Relaxed structures: Ba2Au5As3

In Ba2Au5As3, one Au atom in 15 (site 4 of 4) was replaced by Zn or Pb. All runs used one cell of 30 atoms, in which the atoms and the lattice relaxed.

Ba2Au5As3 (C222), relaxed in PBEsol:
{"group": "C222", "cell": {"a": 6.944, "b": 6.961, "c": 9.62}, "sites": [["As", "2d", 0, 0, 0.5], ["As", "4k", 0.25, 0.25, 0.3982], ["Au", "2a", 0, 0, 0], ["Au", "2b", 0, 0.5, 0], ["Au", "2c", 0, 0.5, 0.5], ["Au", "4k", 0.25, 0.25, 0.1365], ["Ba", "4k", 0.25, 0.25, 0.7573]]}

Zn substituting for Au (site 4 of 4) in Ba2Au5As3 (C222), 1 in 15, relaxed in PBEsol:
30
Lattice="-4.9198 -4.9317 0 0 0 -9.5674 4.8942 -9.8378 0" pbc="T T T"
Au -2.468 -7.389 -9.561
Au -0.009 -4.923 -9.56
Au 2.439 -9.842 -8.339
Au -2.462 -4.93 -8.254
Au 2.445 -4.916 -8.254
Ba 0.043 -7.415 -7.264
Ba -0.06 -2.431 -7.264
Ba -0.021 -12.308 -7.186
As 2.439 -9.842 -5.787
As -2.451 -9.865 -5.748
As -2.486 -4.913 -5.748
Au -2.468 -7.389 -4.914
As -0.009 -4.923 -4.817
Au 2.434 -12.289 -4.717
As -0.002 -9.85 -4.74
As 4.879 -9.834 -4.74
Au 2.443 -7.395 -4.717
As -0.016 -7.369 -3.803
As -0.001 -2.477 -3.803
As -0.021 -12.308 -3.746
Ba 2.439 -9.842 -2.326
Ba -2.403 -5.001 -2.342
Ba 2.386 -4.846 -2.342
Zn -0.021 -12.308 -1.176
Au 0.03 -7.426 -1.25
Au -0.047 -2.42 -1.25
Au 0.01 -14.647 -0.07
Au 2.305 -12.342 -0.078
Au -0.052 -9.969 -0.07
Au 2.572 -7.343 -0.078

Pb substituting for Au (site 4 of 4) in Ba2Au5As3 (C222), 1 in 15, relaxed in PBEsol:
30
Lattice="-4.8944 -4.9327 0 0 0 -9.772 4.9125 -9.8836 0" pbc="T T T"
Au 2.237 -7.466 -9.752
Au -2.441 -7.405 -9.758
Au -2.225 -2.412 -9.752
Au 0.06 -9.631 -9.739
Au 0.006 -4.939 -9.734
Au -0.048 -0.247 -9.739
Au -2.399 -9.91 -8.472
Au -2.483 -4.901 -8.472
Au 2.462 -9.881 -8.358
Ba 0.015 -12.347 -7.357
Ba -0.047 -7.355 -7.354
Ba 0.059 -2.523 -7.354
As -2.423 -9.874 -5.924
As -2.46 -4.936 -5.924
As 2.462 -9.881 -5.848
As -0.009 -9.88 -4.882
Au -2.441 -7.405 -4.894
Au 2.443 -7.404 -4.906
As -4.873 -4.93 -4.882
As 0.006 -4.939 -4.906
Au -2.431 -2.474 -4.906
As 0.015 -12.347 -3.979
As 0.004 -7.386 -3.94
As 0.008 -2.492 -3.94
Ba 2.462 -9.881 -2.389
Ba -2.43 -4.955 -2.378
Ba 2.442 -4.923 -2.378
Au -0.067 -7.3 -1.457
Au 0.079 -2.578 -1.457
Pb 0.015 -12.347 -1.063
